Relaxed structures: Ti3HfCN3

Biaxial strain was applied to Ti3HfCN3 in the (0001) plane. Positive strain is tensile. The atoms and the rest of the lattice relaxed, so that the only stress is the imposed one.

Ti3HfCN3 (R3m), +1.5% biaxial strain in the (0001) plane, relaxed in r2SCAN:
{"group": "R3m", "cell": {"a": 3.119, "c": 29.724}, "sites": [["C", "3a", 0, 0, 0.876], ["Hf", "3a", 0, 0, 0.7495], ["N", "3a", 0, 0, 0.126], ["N", "3a", 0, 0, 0.3725], ["N", "3a", 0, 0, 0.6253], ["Ti", "3a", 0, 0, 0.2499], ["Ti", "3a", 0, 0, 0.5034], ["Ti", "3a", 0, 0, 0.9974]]}

Ti3HfCN3 (R3m), +1.5% biaxial strain in the (0001) plane, relaxed in PBEsol:
{"group": "R3m", "cell": {"a": 3.097, "c": 29.5}, "sites": [["C", "3a", 0, 0, 0.8761], ["Hf", "3a", 0, 0, 0.7495], ["N", "3a", 0, 0, 0.1267], ["N", "3a", 0, 0, 0.372], ["N", "3a", 0, 0, 0.6251], ["Ti", "3a", 0, 0, 0.2501], ["Ti", "3a", 0, 0, 0.503], ["Ti", "3a", 0, 0, 0.9975]]}

Ti3HfCN3 (R3m), +3% biaxial strain in the (0001) plane, relaxed in r2SCAN:
{"group": "R3m", "cell": {"a": 3.165, "c": 29.457}, "sites": [["C", "3a", 0, 0, 0.1241], ["Hf", "3a", 0, 0, 0.2504], ["N", "3a", 0, 0, 0.3745], ["N", "3a", 0, 0, 0.6272], ["N", "3a", 0, 0, 0.8744], ["Ti", "3a", 0, 0, 0.003], ["Ti", "3a", 0, 0, 0.4964], ["Ti", "3a", 0, 0, 0.7499]]}

Ti3HfCN3 (R3m), +3% biaxial strain in the (0001) plane, relaxed in PBEsol:
{"group": "R3m", "cell": {"a": 3.142, "c": 29.211}, "sites": [["C", "3a", 0, 0, 0.876], ["Hf", "3a", 0, 0, 0.7496], ["N", "3a", 0, 0, 0.1263], ["N", "3a", 0, 0, 0.3723], ["N", "3a", 0, 0, 0.6252], ["Ti", "3a", 0, 0, 0.2502], ["Ti", "3a", 0, 0, 0.5032], ["Ti", "3a", 0, 0, 0.9971]]}

Ti3HfCN3 (R3m), +4.5% biaxial strain in the (0001) plane, relaxed in r2SCAN:
{"group": "R3m", "cell": {"a": 3.211, "c": 29.195}, "sites": [["C", "3a", 0, 0, 0.1242], ["Hf", "3a", 0, 0, 0.2504], ["N", "3a", 0, 0, 0.3742], ["N", "3a", 0, 0, 0.6269], ["N", "3a", 0, 0, 0.8749], ["Ti", "3a", 0, 0, 0.0037], ["Ti", "3a", 0, 0, 0.496], ["Ti", "3a", 0, 0, 0.7498]]}

Ti3HfCN3 (R3m), +4.5% biaxial strain in the (0001) plane, relaxed in PBEsol:
{"group": "R3m", "cell": {"a": 3.188, "c": 28.93}, "sites": [["C", "3a", 0, 0, 0.124], ["Hf", "3a", 0, 0, 0.2504], ["N", "3a", 0, 0, 0.3746], ["N", "3a", 0, 0, 0.6274], ["N", "3a", 0, 0, 0.8741], ["Ti", "3a", 0, 0, 0.0034], ["Ti", "3a", 0, 0, 0.4965], ["Ti", "3a", 0, 0, 0.7496]]}

Ti3HfCN3 (R3m), +4.5% biaxial strain in the (0001) plane, other dimensions held, relaxed in r2SCAN:
{"group": "R3m", "cell": {"a": 3.211, "c": 29.998}, "sites": [["C", "3a", 0, 0, 0.1242], ["Hf", "3a", 0, 0, 0.2504], ["N", "3a", 0, 0, 0.3742], ["N", "3a", 0, 0, 0.6267], ["N", "3a", 0, 0, 0.8751], ["Ti", "3a", 0, 0, 0.0033], ["Ti", "3a", 0, 0, 0.4959], ["Ti", "3a", 0, 0, 0.7501]]}

Ti3HfCN3 (R3m), +4.5% biaxial strain in the (0001) plane, other dimensions held, relaxed in PBEsol:
{"group": "R3m", "cell": {"a": 3.188, "c": 29.798}, "sites": [["C", "3a", 0, 0, 0.1241], ["Hf", "3a", 0, 0, 0.2504], ["N", "3a", 0, 0, 0.3746], ["N", "3a", 0, 0, 0.6272], ["N", "3a", 0, 0, 0.8743], ["Ti", "3a", 0, 0, 0.003], ["Ti", "3a", 0, 0, 0.4965], ["Ti", "3a", 0, 0, 0.7499]]}
